Relaxed structures: Sc5PSe4

In Sc5PSe4, one Se atom in 12 was replaced by Cl, Br or I. All runs used one cell of 30 atoms, in which the atoms and the lattice relaxed.

Sc5PSe4 (I4/m), relaxed in PBEsol:
{"group": "I4/m", "cell": {"a": 8.514, "c": 5.349}, "sites": [["P", "2b", 0, 0, 0.5], ["Sc", "2a", 0, 0, 0], ["Sc", "8h", 0.0954, 0.7203, 0.5], ["Se", "8h", 0.0947, 0.6964, 0]]}

Sc5PSe4 (I4/m), relaxed in HSE06:
{"group": "I4/m", "cell": {"a": 8.619, "c": 5.386}, "sites": [["P", "2b", 0, 0, 0.5], ["Sc", "2a", 0, 0, 0], ["Sc", "8h", 0.0916, 0.7271, 0.5], ["Se", "8h", 0.0947, 0.6965, 0]]}

Cl substituting for Se in Sc5PSe4 (I4/m), 1 in 12, relaxed in r2SCAN:
30
Lattice="-0.0106 8.6518 0 8.6177 -0.0106 0 -4.3141 4.3312 -8.1055" pbc="T T T"
Sc -1.934 3.529 -5.392
P 4.305 4.322 -5.417
Se -0.802 6.019 -5.422
Sc 5.109 6.699 -5.388
Se 2.604 7.811 -5.416
Sc -0.008 8.643 -5.379
Se -2.628 9.476 -5.421
Sc 3.487 10.598 -5.388
Se 0.81 11.284 -5.427
Sc 1.937 5.124 -5.321
Sc 6.241 9.445 -2.785
Se 3.512 1.688 -2.683
Sc 0.805 2.378 -2.717
Se 6.918 3.48 -2.689
Sc 4.306 4.312 -2.726
Se 1.686 5.145 -2.684
Sc -0.817 6.277 -2.717
Se 5.124 6.953 -2.678
Sc 2.37 7.85 -2.714
P -0.009 8.654 -2.688
Cl 6.017 0.874 0
Sc 3.379 1.95 0
Se 0.756 2.627 0
Sc 6.691 3.611 0
P 4.275 4.273 0
Sc 1.907 5.122 0
Se 7.776 6.066 0
Sc 5.076 6.602 0
Se 2.661 7.822 0
Sc 0.1 8.627 0

Cl substituting for Se in Sc5PSe4 (I4/m), 1 in 12, relaxed in PBEsol:
30
Lattice="-0.0162 8.5279 0 8.4976 -0.0162 0 -4.2569 4.272 -8.0116" pbc="T T T"
P 4.241 4.257 -5.353
Se -0.789 5.93 -5.361
Se 2.571 7.704 -5.353
Se -2.602 9.337 -5.361
Se 0.784 11.127 -5.364
Sc -1.879 3.456 -5.329
Sc 1.876 5.074 -5.256
Sc 5.065 6.631 -5.327
Sc -0.012 8.52 -5.322
Sc 3.406 10.408 -5.321
Sc 6.116 9.33 -2.756
Se 3.468 1.658 -2.65
Sc 0.824 2.375 -2.685
Se 6.828 3.432 -2.659
Sc 4.245 4.248 -2.689
Se 1.655 5.065 -2.651
Sc -0.834 6.152 -2.69
Sc 2.362 7.711 -2.683
P -0.016 8.529 -2.659
Se 5.041 6.855 -2.647
Cl 5.927 0.846 0
Sc 3.306 1.888 0
Se 0.735 2.595 0
Sc 6.621 3.534 0
P 4.21 4.211 0
Sc 1.843 5.076 0
Se 7.672 5.97 0
Sc 5.024 6.535 0
Se 2.621 7.711 0
Sc 0.088 8.507 0

Cl substituting for Se in Sc5PSe4 (I4/m), 1 in 12, relaxed in HSE06:
30
Lattice="-0.0101 8.6412 0 8.6032 -0.0102 0 -4.3067 4.3257 -8.0655" pbc="T T T"
Sc -1.96 3.531 -5.363
P 4.299 4.317 -5.396
Se -0.794 6.005 -5.397
Sc 5.09 6.663 -5.357
Se 2.604 7.808 -5.392
Se -2.629 9.457 -5.395
Sc 3.491 10.614 -5.359
Se 0.804 11.275 -5.402
Sc 1.964 5.111 -5.301
Sc -0.008 8.632 -5.342
Sc 6.26 9.427 -2.765
Se 3.512 1.679 -2.669
Sc 0.793 2.347 -2.708
Se 6.911 3.482 -2.674
Sc 4.299 4.306 -2.724
Se 1.678 5.132 -2.671
Sc -0.806 6.299 -2.707
Se 5.111 6.95 -2.663
Sc 2.336 7.847 -2.703
P -0.008 8.643 -2.67
Cl 6.011 0.88 0
Sc 3.389 1.97 0
Se 0.754 2.629 0
Sc 6.651 3.609 0
P 4.265 4.267 0
Sc 1.929 5.108 0
Se 7.764 6.052 0
Sc 5.057 6.573 0
Se 2.661 7.817 0
Sc 0.095 8.616 0

Br substituting for Se in Sc5PSe4 (I4/m), 1 in 12, relaxed in r2SCAN:
30
Lattice="-0.0194 8.6695 0 8.6423 -0.0194 0 -4.3308 4.3445 -8.1286" pbc="T T T"
Se -2.646 9.5 -5.456
Sc -1.94 3.544 -5.408
P 4.32 4.324 -5.428
Se -0.81 6.034 -5.439
Sc 5.12 6.705 -5.402
Se 2.603 7.822 -5.431
Sc -0.017 8.66 -5.395
Sc 3.487 10.614 -5.399
Se 0.805 11.303 -5.438
Sc 1.952 5.125 -5.286
Sc 6.263 9.451 -2.842
Se 3.521 1.689 -2.69
Sc 0.809 2.38 -2.726
Se 6.934 3.477 -2.697
Sc 4.314 4.316 -2.733
Se 1.685 5.156 -2.673
Sc -0.825 6.289 -2.73
Se 5.136 6.958 -2.69
Sc 2.372 7.869 -2.721
P -0.011 8.668 -2.701
Br 6.011 0.837 0
Sc 3.334 1.964 0
Se 0.729 2.64 0
Sc 6.704 3.656 0
P 4.272 4.274 0
Sc 1.906 5.13 0
Se 7.795 6.089 0
Sc 5.081 6.6 0
Se 2.671 7.827 0
Sc 0.129 8.64 0

Br substituting for Se in Sc5PSe4 (I4/m), 1 in 12, relaxed in PBEsol:
30
Lattice="-0.0247 8.5451 0 8.5204 -0.0248 0 -4.2726 4.2849 -8.0344" pbc="T T T"
P 4.256 4.259 -5.364
Se -0.794 5.942 -5.379
Se 2.57 7.713 -5.369
Se -2.619 9.359 -5.398
Se 0.78 11.146 -5.378
Sc -1.883 3.467 -5.344
Sc 5.077 6.639 -5.34
Sc -0.021 8.536 -5.337
Sc 3.407 10.422 -5.331
Sc 1.889 5.075 -5.218
Sc 6.137 9.336 -2.817
Se 3.479 1.657 -2.655
Sc 0.829 2.378 -2.694
Se 6.842 3.428 -2.666
Sc 4.251 4.251 -2.697
Sc -0.841 6.162 -2.704
Se 5.053 6.861 -2.657
Sc 2.365 7.728 -2.69
P -0.017 8.544 -2.67
Se 1.654 5.074 -2.636
Br 5.921 0.817 0
Sc 3.254 1.898 0
Se 0.702 2.61 0
Sc 6.633 3.586 0
P 4.202 4.206 0
Sc 1.838 5.084 0
Se 7.69 5.999 0
Sc 5.025 6.523 0
Se 2.635 7.716 0
Sc 0.122 8.522 0

Br substituting for Se in Sc5PSe4 (I4/m), 1 in 12, relaxed in HSE06:
30
Lattice="-0.0195 8.6573 0 8.6242 -0.0196 0 -4.3218 4.3384 -8.0886" pbc="T T T"
Sc -1.965 3.544 -5.378
P 4.312 4.317 -5.407
Se -0.803 6.02 -5.413
Sc 5.098 6.667 -5.371
Se 2.602 7.817 -5.407
Sc -0.016 8.649 -5.357
Se -2.645 9.479 -5.429
Sc 3.49 10.628 -5.369
Se 0.798 11.292 -5.413
Sc 1.976 5.112 -5.268
Sc 6.278 9.431 -2.821
Se 3.519 1.681 -2.675
Sc 0.795 2.348 -2.718
Se 6.924 3.478 -2.682
Sc 4.306 4.31 -2.731
Se 1.677 5.141 -2.66
Sc -0.813 6.309 -2.719
Se 5.12 6.954 -2.676
Sc 2.337 7.863 -2.71
P -0.01 8.655 -2.682
Br 5.995 0.835 0
Sc 3.348 1.986 0
Se 0.729 2.641 0
Sc 6.662 3.648 0
P 4.262 4.271 0
Sc 1.927 5.117 0
Se 7.779 6.072 0
Sc 5.062 6.576 0
Se 2.668 7.822 0
Sc 0.12 8.627 0

I substituting for Se in Sc5PSe4 (I4/m), 1 in 12, relaxed in r2SCAN:
30
Lattice="-0.0267 8.7032 0 8.6831 -0.0267 0 -4.3549 4.365 -8.165" pbc="T T T"
Se -0.826 6.061 -5.461
Se 2.609 7.85 -5.452
Se -2.667 9.541 -5.507
Se 0.805 11.34 -5.455
Sc -1.949 3.564 -5.434
P 4.348 4.332 -5.444
Sc 5.139 6.721 -5.424
Sc -0.024 8.693 -5.42
Sc 3.499 10.651 -5.418
Sc 1.98 5.135 -5.245
Sc 6.308 9.473 -2.92
Se 3.529 1.696 -2.704
Sc 0.811 2.383 -2.741
Se 6.964 3.485 -2.713
Sc 4.331 4.328 -2.745
Se 1.687 5.176 -2.658
Sc -0.829 6.313 -2.747
Se 5.16 6.975 -2.71
Sc 2.379 7.902 -2.731
P -0.007 8.697 -2.721
I 6.019 0.823 0
Sc 3.285 1.986 0
Se 0.701 2.66 0
Sc 6.729 3.72 0
P 4.272 4.278 0
Sc 1.908 5.146 0
Se 7.833 6.129 0
Sc 5.092 6.595 0
Se 2.688 7.84 0
Sc 0.17 8.668 0

I substituting for Se in Sc5PSe4 (I4/m), 1 in 12, relaxed in PBEsol:
30
Lattice="-0.031 8.5754 0 8.5565 -0.031 0 -4.2938 4.3032 -8.0695" pbc="T T T"
Se -2.638 9.395 -5.451
Sc -1.889 3.484 -5.369
P 4.281 4.267 -5.381
Se -0.8 5.964 -5.403
Sc 5.097 6.656 -5.363
Se 2.574 7.737 -5.39
Sc -0.029 8.566 -5.361
Se 0.782 11.18 -5.397
Sc 3.418 10.455 -5.348
Sc 1.914 5.085 -5.175
Sc 6.176 9.357 -2.894
Se 3.493 1.66 -2.666
Sc 0.834 2.384 -2.707
Se 6.868 3.434 -2.68
Sc 4.264 4.263 -2.709
Sc -0.845 6.182 -2.722
Se 5.076 6.877 -2.673
Sc 2.373 7.756 -2.701
P -0.013 8.571 -2.689
Se 1.655 5.092 -2.619
I 5.928 0.807 0
Sc 3.196 1.91 0
Se 0.665 2.633 0
Sc 6.657 3.657 0
P 4.197 4.199 0
Sc 1.836 5.097 0
Se 7.724 6.049 0
Sc 5.032 6.506 0
Se 2.658 7.725 0
Sc 0.169 8.551 0

I substituting for Se in Sc5PSe4 (I4/m), 1 in 12, relaxed in HSE06:
30
Lattice="-0.0297 8.6896 0 8.6626 -0.0298 0 -4.3462 4.3597 -8.1236" pbc="T T T"
Se -2.669 9.52 -5.478
Sc -1.974 3.564 -5.403
P 4.337 4.322 -5.423
Se -0.819 6.047 -5.436
Sc 5.113 6.68 -5.391
Se 2.605 7.841 -5.427
Sc -0.026 8.681 -5.381
Sc 3.498 10.662 -5.387
Se 0.796 11.327 -5.43
Sc 2.002 5.121 -5.226
Sc 6.319 9.45 -2.897
Se 3.527 1.687 -2.688
Sc 0.796 2.35 -2.733
Se 6.951 3.482 -2.696
Sc 4.32 4.321 -2.743
Sc -0.819 6.332 -2.736
Se 5.142 6.967 -2.694
Sc 2.343 7.894 -2.721
P -0.009 8.682 -2.701
Se 1.677 5.16 -2.645
I 5.996 0.814 0
Sc 3.293 2.008 0
Se 0.697 2.66 0
Sc 6.684 3.708 0
P 4.26 4.276 0
Sc 1.926 5.132 0
Se 7.811 6.109 0
Sc 5.071 6.573 0
Se 2.682 7.833 0
Sc 0.158 8.651 0
